Dy3Ni7Ge4 (Pnnm)

The starting structure is that of Ca3Au7Ge4 (Pnnm), with Ca replaced by Dy, and Au replaced by Ni.

VASP relaxed the atoms and the lattice in PBE, with PBE PAW potentials (Ni_pv, Ge_d, Dy_3), a 520 eV cutoff, Gaussian smearing of 0.1 eV and 3×2×7 k-points along the computed cell's own vectors. The spins are collinear and spin–orbit coupling is left out, so no moment has an orbital part. An atom's moment is the part within a sphere round it, so the atoms' moments needn't add up to the cell's.

Computing times, on virtual CPUs of a shared Intel Xeon server
Method | k-points | Work | Runs | Total CPU time
PBE (VASP) | 3×2×7 | 1 cell of 28 atoms, relaxed | 4 | 7.5 h
A total includes any relaxation, mostly from another method's geometry, and further runs for band edges, spin states, other properties or references, whose cells and meshes can differ.

The 4f electrons of Dy are frozen in the core, as in Dy³⁺, so no computed moment includes theirs. By Hund's rules the free ion has 10 μB, from spin and orbit together, and a crystal's field can lower that. The PBE formation energy is against the pure elements, each relaxed by the same method, and has no fitted corrections. In a test on known compounds, such values lay typically 0.05 eV per atom from measured enthalpies, and over 0.18 in one case of ten. It doesn't show whether the crystal is stable against other compounds.

The crystal is orthorhombic, Pnnm (No. 58), with a = 8.829 Å, b = 12.323 Å, c = 3.982 Å. These and the sites are of the conventional cell, and the computed one has 28 atoms.

Element | Site | Position | Spin moment in PBE, without the 4f electrons of Dy (μB)
Ni | 4g | 0.2019, 0.0010, 0 | 0.00
Ni | 4g | 0.2701, 0.6246, 0 | 0.00
Ni | 2b | 0, 0, 1/2 | 0.00
Ni | 4g | 0.6354, 0.1653, 0 | 0.00
Ge | 4g | 0.3627, 0.1654, 0 | 0.00
Ge | 4g | 0.2811, 0.3828, 0 | 0.00
Dy | 4g | 0.0123, 0.1880, 0 | 0.00
Dy | 2c | 0, 1/2, 0 | 0.00

Property | Method and value
Net spin moment of the 28-atom cell, without the 4f electrons of Dy | PBE gives 0.00 μB
Formation energy | PBE gives −0.579 eV/atom
Volume | PBE gives 15.47 Å³ per atom

In PBE the state given has no atom with a moment of 0.1 μB or more, and no gap or one of under 0.1 eV. Its spins started with sizes of 1.5 μB on Ni. The crystal was first relaxed from a start with parallel spins, and two other patterns of signs were then tried at that geometry. Both ended with much the same moments as the first. An order that wasn't tried may lie lower. The relaxation kept the symmetry of the atoms and their starting spins. Any distortions of under 0.02 Å were then averaged out.